Relaxed structures: Ti3AlC2

Shear strain was applied to Ti3AlC2 between [1-100] and [0001]. The strain is the decrease of the right angle between them, in hundredths of a radian. Only the atoms relaxed in the strained cells.

Ti3AlC2 (P63/mmc), relaxed in r2SCAN:
{"group": "P6_3/mmc", "cell": {"a": 3.069, "c": 18.631}, "sites": [["Al", "2b", 0, 0, 0.25], ["C", "4f", "1/3", "2/3", 0.5694], ["Ti", "2a", 0, 0, 0], ["Ti", "4f", "1/3", "2/3", 0.1271]]}

Ti3AlC2 (P63/mmc), relaxed in r2SCAN+D3(BJ):
{"group": "P6_3/mmc", "cell": {"a": 3.054, "c": 18.524}, "sites": [["Al", "2b", 0, 0, 0.25], ["C", "4f", "1/3", "2/3", 0.5696], ["Ti", "2a", 0, 0, 0], ["Ti", "4f", "1/3", "2/3", 0.1276]]}

Ti3AlC2 (P63/mmc), relaxed in HSE06:
{"group": "P6_3/mmc", "cell": {"a": 3.056, "c": 18.55}, "sites": [["Al", "2b", 0, 0, 0.25], ["C", "4f", "1/3", "2/3", 0.5694], ["Ti", "2a", 0, 0, 0], ["Ti", "4f", "1/3", "2/3", 0.1268]]}

Ti3AlC2 (P63/mmc), relaxed in HSE03:
{"group": "P6_3/mmc", "cell": {"a": 3.058, "c": 18.565}, "sites": [["Al", "2b", 0, 0, 0.25], ["C", "4f", "1/3", "2/3", 0.5694], ["Ti", "2a", 0, 0, 0], ["Ti", "4f", "1/3", "2/3", 0.1267]]}

Ti3AlC2 (P63/mmc), +1.5% shear strain between [1-100] and [0001], relaxed in r2SCAN:
{"group": "C2/m", "cell": {"a": 5.316, "b": 3.069, "c": 18.632, "beta": 90.86}, "sites": [["Al", "4i", 0.0005, 0, 0.25], ["C", "4i", 0.1651, 0.5, 0.9306], ["C", "4i", 0.1682, 0.5, 0.5694], ["Ti", "2a", 0, 0, 0], ["Ti", "2c", 0, 0, 0.5], ["Ti", "4i", 0.1633, 0.5, 0.3729], ["Ti", "4i", 0.17, 0.5, 0.1271]]}

Ti3AlC2 (P63/mmc), +1.5% shear strain between [1-100] and [0001], relaxed in PBEsol:
{"group": "C2/m", "cell": {"a": 5.284, "b": 3.05, "c": 18.504, "beta": 90.86}, "sites": [["Al", "4i", 0.0005, 0, 0.25], ["C", "4i", 0.165, 0.5, 0.9308], ["C", "4i", 0.1683, 0.5, 0.5692], ["Ti", "2a", 0, 0, 0], ["Ti", "2c", 0, 0, 0.5], ["Ti", "4i", 0.1631, 0.5, 0.3731], ["Ti", "4i", 0.1702, 0.5, 0.1269]]}

Ti3AlC2 (P63/mmc), +1.5% shear strain between [1-100] and [0001], relaxed in r2SCAN+D3(BJ):
{"group": "C2/m", "cell": {"a": 5.29, "b": 3.054, "c": 18.524, "beta": 90.86}, "sites": [["Al", "4i", 0.0005, 0, 0.25], ["C", "4i", 0.1651, 0.5, 0.9304], ["C", "4i", 0.1682, 0.5, 0.5696], ["Ti", "2a", 0, 0, 0], ["Ti", "2c", 0, 0, 0.5], ["Ti", "4i", 0.1633, 0.5, 0.3724], ["Ti", "4i", 0.17, 0.5, 0.1276]]}

Ti3AlC2 (P63/mmc), +1.5% shear strain between [1-100] and [0001], relaxed in HSE06:
{"group": "C2/m", "cell": {"a": 5.293, "b": 3.056, "c": 18.551, "beta": 90.86}, "sites": [["Al", "4i", 0.0004, 0, 0.25], ["C", "4i", 0.1651, 0.5, 0.9306], ["C", "4i", 0.1682, 0.5, 0.5694], ["Ti", "2a", 0, 0, 0], ["Ti", "2c", 0, 0, 0.5], ["Ti", "4i", 0.1634, 0.5, 0.3732], ["Ti", "4i", 0.1699, 0.5, 0.1268]]}

Ti3AlC2 (P63/mmc), +1.5% shear strain between [1-100] and [0001], relaxed in HSE03:
{"group": "C2/m", "cell": {"a": 5.296, "b": 3.058, "c": 18.566, "beta": 90.86}, "sites": [["Al", "4i", 0.0004, 0, 0.25], ["C", "4i", 0.1651, 0.5, 0.9306], ["C", "4i", 0.1682, 0.5, 0.5694], ["Ti", "2a", 0, 0, 0], ["Ti", "2c", 0, 0, 0.5], ["Ti", "4i", 0.1634, 0.5, 0.3733], ["Ti", "4i", 0.17, 0.5, 0.1267]]}

Ti3AlC2 (P63/mmc), +3% shear strain between [1-100] and [0001], relaxed in r2SCAN:
{"group": "C2/m", "cell": {"a": 5.317, "b": 3.069, "c": 18.633, "beta": 91.72}, "sites": [["Al", "4i", 0.0019, 0, 0.25], ["C", "4i", 0.1635, 0.5, 0.9306], ["C", "4i", 0.1698, 0.5, 0.5694], ["Ti", "2a", 0, 0, 0], ["Ti", "2c", 0, 0, 0.5], ["Ti", "4i", 0.1599, 0.5, 0.3729], ["Ti", "4i", 0.1735, 0.5, 0.1271]]}

Ti3AlC2 (P63/mmc), +3% shear strain between [1-100] and [0001], relaxed in PBEsol:
{"group": "C2/m", "cell": {"a": 5.284, "b": 3.05, "c": 18.505, "beta": 91.72}, "sites": [["Al", "4i", 0.0021, 0, 0.25], ["C", "4i", 0.1633, 0.5, 0.9308], ["C", "4i", 0.17, 0.5, 0.5692], ["Ti", "2a", 0, 0, 0], ["Ti", "2c", 0, 0, 0.5], ["Ti", "4i", 0.1595, 0.5, 0.3732], ["Ti", "4i", 0.1739, 0.5, 0.1268]]}

Ti3AlC2 (P63/mmc), +3% shear strain between [1-100] and [0001], relaxed in r2SCAN+D3(BJ):
{"group": "C2/m", "cell": {"a": 5.291, "b": 3.054, "c": 18.525, "beta": 91.72}, "sites": [["Al", "4i", 0.0019, 0, 0.25], ["C", "4i", 0.1635, 0.5, 0.9305], ["C", "4i", 0.1697, 0.5, 0.5696], ["Ti", "2a", 0, 0, 0], ["Ti", "2c", 0, 0, 0.5], ["Ti", "4i", 0.1599, 0.5, 0.3724], ["Ti", "4i", 0.1734, 0.5, 0.1276]]}

Ti3AlC2 (P63/mmc), +3% shear strain between [1-100] and [0001], relaxed in HSE06:
{"group": "C2/m", "cell": {"a": 5.294, "b": 3.056, "c": 18.553, "beta": 91.72}, "sites": [["Al", "4i", 0.0018, 0, 0.25], ["C", "4i", 0.1636, 0.5, 0.9306], ["C", "4i", 0.1697, 0.5, 0.5694], ["Ti", "2a", 0, 0, 0], ["Ti", "2c", 0, 0, 0.5], ["Ti", "4i", 0.16, 0.5, 0.3733], ["Ti", "4i", 0.1733, 0.5, 0.1267]]}

Ti3AlC2 (P63/mmc), +3% shear strain between [1-100] and [0001], relaxed in HSE03:
{"group": "C2/m", "cell": {"a": 5.297, "b": 3.058, "c": 18.567, "beta": 91.72}, "sites": [["Al", "4i", 0.0018, 0, 0.25], ["C", "4i", 0.1635, 0.5, 0.9307], ["C", "4i", 0.1697, 0.5, 0.5693], ["Ti", "2a", 0, 0, 0], ["Ti", "2c", 0, 0, 0.5], ["Ti", "4i", 0.1599, 0.5, 0.3733], ["Ti", "4i", 0.1734, 0.5, 0.1267]]}

Ti3AlC2 (P63/mmc), +4.5% shear strain between [1-100] and [0001], relaxed in r2SCAN:
{"group": "C2/m", "cell": {"a": 5.317, "b": 3.069, "c": 18.636, "beta": 92.58}, "sites": [["Al", "4i", 0.0045, 0, 0.2499], ["C", "4i", 0.1618, 0.5, 0.9306], ["C", "4i", 0.1714, 0.5, 0.5694], ["Ti", "2a", 0, 0, 0], ["Ti", "2c", 0, 0, 0.5], ["Ti", "4i", 0.1562, 0.5, 0.373], ["Ti", "4i", 0.1771, 0.5, 0.127]]}

Ti3AlC2 (P63/mmc), +4.5% shear strain between [1-100] and [0001], relaxed in PBEsol:
{"group": "C2/m", "cell": {"a": 5.285, "b": 3.05, "c": 18.508, "beta": 92.58}, "sites": [["Al", "4i", 0.0049, 0, 0.2499], ["C", "4i", 0.1614, 0.5, 0.9309], ["C", "4i", 0.1718, 0.5, 0.5691], ["Ti", "2a", 0, 0, 0], ["Ti", "2c", 0, 0, 0.5], ["Ti", "4i", 0.1557, 0.5, 0.3732], ["Ti", "4i", 0.1777, 0.5, 0.1268]]}

Ti3AlC2 (P63/mmc), +4.5% shear strain between [1-100] and [0001], relaxed in r2SCAN+D3(BJ):
{"group": "C2/m", "cell": {"a": 5.291, "b": 3.054, "c": 18.528, "beta": 92.58}, "sites": [["Al", "4i", 0.0045, 0, 0.2499], ["C", "4i", 0.1618, 0.5, 0.9305], ["C", "4i", 0.1714, 0.5, 0.5695], ["Ti", "2a", 0, 0, 0], ["Ti", "2c", 0, 0, 0.5], ["Ti", "4i", 0.1564, 0.5, 0.3725], ["Ti", "4i", 0.177, 0.5, 0.1275]]}

Ti3AlC2 (P63/mmc), +4.5% shear strain between [1-100] and [0001], relaxed in HSE06:
{"group": "C2/m", "cell": {"a": 5.294, "b": 3.056, "c": 18.556, "beta": 92.58}, "sites": [["Al", "4i", 0.0043, 0, 0.2499], ["C", "4i", 0.1618, 0.5, 0.9306], ["C", "4i", 0.1713, 0.5, 0.5694], ["Ti", "2a", 0, 0, 0], ["Ti", "2c", 0, 0, 0.5], ["Ti", "4i", 0.1564, 0.5, 0.3733], ["Ti", "4i", 0.1769, 0.5, 0.1267]]}

Ti3AlC2 (P63/mmc), +4.5% shear strain between [1-100] and [0001], relaxed in HSE03:
{"group": "C2/m", "cell": {"a": 5.297, "b": 3.058, "c": 18.57, "beta": 92.58}, "sites": [["Al", "4i", 0.0044, 0, 0.2499], ["C", "4i", 0.1618, 0.5, 0.9307], ["C", "4i", 0.1714, 0.5, 0.5693], ["Ti", "2a", 0, 0, 0], ["Ti", "2c", 0, 0, 0.5], ["Ti", "4i", 0.1563, 0.5, 0.3734], ["Ti", "4i", 0.177, 0.5, 0.1266]]}
